Relaxed structures: CoPt3Se8

Sheets with different numbers of (0001) layers were taken from layered CoPt3Se8, stacked as in the bulk. Each sheet stands free in vacuum, and its atoms and in-plane lattice relaxed.

CoPt3Se8 (R-3m), relaxed in rVV10:
{"group": "R-3m", "cell": {"a": 7.453, "c": 16.678}, "sites": [["Co", "3a", 0, 0, 0], ["Pt", "9e", 0, 0.5, 0], ["Se", "6c", 0, 0, 0.2522], ["Se", "18h", 0.0155, 0.5077, 0.7451]]}

A sheet of CoPt3Se8 (R-3m), 1 layer, relaxed in r2SCAN+rVV10:
12
Lattice="7.1821 0 0 -3.5911 6.2199 0 0 0 15.7052" pbc="T T F"
Se 1.714 0.99 6.516
Se 5.468 0.99 6.516
Se 0 4.147 6.478
Se 3.591 4.241 6.516
Co 0 0 7.853
Pt 3.591 0 7.853
Pt -1.796 3.11 7.853
Pt 1.796 3.11 7.853
Se 0 1.979 9.19
Se 3.591 2.073 9.227
Se -1.877 5.23 9.19
Se 1.877 5.23 9.19

A sheet of CoPt3Se8 (R-3m), 1 layer, relaxed in rVV10:
12
Lattice="7.3459 0 0 -3.6729 6.3617 0 0 0 15.7052" pbc="T T F"
Se 1.747 1.009 6.499
Se 5.599 1.009 6.499
Se 0 4.241 6.456
Se 3.673 4.344 6.499
Co 0 0 7.853
Pt 3.673 0 7.853
Pt -1.836 3.181 7.853
Pt 1.836 3.181 7.853
Se 0 2.017 9.207
Se 3.673 2.121 9.249
Se -1.926 5.353 9.207
Se 1.926 5.353 9.207

A sheet of CoPt3Se8 (R-3m), 2 layers, relaxed in r2SCAN+rVV10:
24
Lattice="7.2786 0 0 -3.6393 6.3034 0 0 0 21.2649" pbc="T T F"
Se 0 4.202 6.54
Se 1.735 1.002 6.588
Se 5.544 1.002 6.588
Se 3.639 4.3 6.588
Co 0 0 7.918
Pt -1.818 3.152 7.89
Pt 1.818 3.152 7.89
Pt 0 6.302 7.89
Se 0 2.016 9.17
Se 3.639 2.101 9.205
Se -1.893 5.295 9.17
Se 1.893 5.295 9.17
Se 0 0 12.06
Se 3.639 0.085 12.095
Se 1.893 3.109 12.095
Se 5.385 3.109 12.095
Co 3.639 2.101 13.346
Pt 0 2.103 13.375
Pt -1.818 5.252 13.375
Pt 1.818 5.252 13.375
Se 1.904 1.099 14.677
Se 5.374 1.099 14.677
Se 3.639 4.105 14.677
Se 0 4.202 14.725

A sheet of CoPt3Se8 (R-3m), 2 layers, relaxed in rVV10:
24
Lattice="7.4277 0 0 -3.7138 6.4325 0 0 0 21.2649" pbc="T T F"
Se 1.763 1.018 6.536
Se 5.665 1.018 6.536
Se 0 4.288 6.481
Se 3.714 4.397 6.536
Co 0 0 7.894
Pt -1.855 3.217 7.86
Pt 1.855 3.217 7.86
Pt 0 6.431 7.86
Se 0 2.051 9.168
Se 3.714 2.144 9.204
Se -1.938 5.407 9.168
Se 1.938 5.407 9.168
Se 0 0 12.061
Se 3.714 0.093 12.097
Se 1.938 3.17 12.097
Se 5.49 3.17 12.097
Pt 0 2.146 13.405
Co 3.714 2.144 13.371
Pt -1.855 5.36 13.405
Pt 1.855 5.36 13.405
Se 1.951 1.126 14.729
Se 5.477 1.126 14.729
Se 3.714 4.18 14.729
Se 0 4.288 14.784
